Computed properties of P2SeS2 (Cm)

P2SeS2 was modelled from P2Se3 (C2/m; itself made from As2Se3 by substitution) by replacing 66.7% of the Se by S in an ordered pattern.

Structure relaxed by PBE+D3(BJ) in a DFT program. Relaxed separately: r2SCAN+D4.

Computing times, on virtual CPUs of a shared Intel Xeon (Granite Rapids) server
Method | k-points | One run
PBE+D3(BJ) | 8×8×3 | 2.1 min on 1 CPU
r2SCAN+D4 | 8×8×3 | 2.6 min on 1 CPU
One run is the wall time to compute the 10-atom cell from scratch, at fixed geometry with those k-points, plus any analysis of its bands, orbitals and charges, which differs between methods.

The density of states is a broadened average over interpolated bands, and can be 20% or more from the value at the Fermi level itself. The orbitals' densities at the program's own Fermi level add up to more than the PBE+D3(BJ) density of states. Two such values in three are over 10% too low, and some by half. PBE+D3(BJ): This metal's shear constants change too much with the k-mesh or smearing to give. The formation energy's elemental references include orthorhombic P and the S8 molecule.

Property | Method and value
Formation energy (eV/atom) | PBE+D3(BJ) gives −0.090, r2SCAN+D4 gives −0.041
Volume per atom (Å³) | PBE+D3(BJ) gives 19.40, r2SCAN+D4 gives 20.99
Density of states within 0.4 eV of E_F (states/eV per atom) | PBE+D3(BJ) gives 0.10, r2SCAN+D4 gives 0.09

It has no band gap in PBE+D3(BJ).

The crystal is monoclinic (Cm). Its primitive cell in extended XYZ format, in Å:
10
Lattice="0 -3.4402 0 -6.3368 1.7201 -0.0731 0.4342 0 -8.8961" pbc="T T T"
P -1.182 -1.72 -3.761
P -4.77 0 -5.183
P -2.532 0 -1.292
P -3.333 -1.72 -7.722
S -0.298 0 -2.587
S -5.58 -1.72 -6.378
S -3.161 -1.72 -2.932
S -1.339 -1.72 -8.698
Se -2.579 0 -5.949
Se -4.74 0 -0.345